Monoclinic W2Ni3IrCo2 from first principles

This crystal was modelled from MoIr2Co (Amm2) by replacing Mo by W, then relaxing it anew from a structure of space group Ama2, then replacing 75% of the Ir by Ni in an ordered pattern.

How was it computed?
Structure relaxed by PBEsol in our DFT code. Relaxed separately: the hybrid HSE06 (our DFT code), the machine-learned potential MACE-MPA-0 and r2SCAN (our DFT code).

Computing times, on virtual CPUs of a shared AMD EPYC server
Method | k-points | One run
PBEsol (our DFT code) | 8×7×7 | 88 s on 1 CPU
v2-sregTM (VASP) | 8×7×7 | not given
r2SCAN (our DFT code) | 8×7×7 | 77 s on 1 CPU
HSE06 (our DFT code) | 7×6×6 | 2 min on 4 CPUs
RPA@r2SCAN (VASP) | n/a | not given
MACE-MPA-0 | n/a | under 1 s on 1 CPU
One run is the wall time to compute the 8-atom cell from scratch, at fixed geometry with those k-points, plus any analysis of its bands, orbitals and charges, which differs between methods. The RPA's time for a cell covers about twenty starts of its program, on the primitive cell and several k-meshes, which count as one run.

The properties listed below are for a state with no moment on Co or Ni. HSE06 tends to make a metal's bands too wide and its moments too large, so a GGA is often nearer to measurement. The density of states is a broadened average over interpolated bands, and can be 20% or more from the value at the Fermi level itself.

Where are the atoms?
The crystal is monoclinic (Pm). Its primitive cell in extended XYZ format, in Å:
8
Lattice="4.1666 0 0 0 4.4268 2.5741 0 -4.441 2.599" pbc="T T T"
Co 3.125 -0.75 1.255
Co 1.042 0.75 1.28
W 3.125 -2.985 2.583
W 1.042 3.003 2.57
Ni 3.125 1.464 2.48
Ni 1.042 -1.458 2.55
Ni 3.125 -0.806 3.798
Ir 1.042 0.726 3.794

What does the calculation predict?
Property | PBEsol | HSE06 | MACE-MPA-0 | r2SCAN
Formation energy (eV/atom) | −0.141 | 0.186 | −0.126 | −0.021
Volume per atom (Å³) | 11.95 | 11.91 | 12.36 | 12.05
Bulk modulus (GPa) | n/a | n/a | 275 | 297
Density of states within 0.4 eV of E_F (states/eV per atom) | 0.83 | 0.45 | n/a | 0.79
Shear modulus (GPa) | n/a | n/a | 124 | 119
Debye temperature from elasticity (K) | n/a | n/a | 422 | 413

It has no band gap in PBEsol, and the states at the Fermi level are mainly Co d and Ni d. It has none in HSE06 either.

What is known of its stability?
At 0 K, r2SCAN finds no imaginary vibration at the zone centre. The RPA's numerical error is about 5 meV per atom in a crystal with a clear gap and 15 in one without, or at times three times that, so it doesn't resolve smaller differences. Its formation energies count from magnetic elements whose own energies can be 0.1 to 0.2 eV per atom off. Between two structures, the frozen 4f shell of W can add up to 5 meV per atom for each 1% by which their volumes differ. In RPA@r2SCAN (VASP), at the PBEsol geometry and so with some strain energy, this crystal's formation energy from the elements is −0.034 eV/atom, and its energy of mixing from WIr2Co and WNi2Co in the Ama2 structure is 1.8 meV/atom.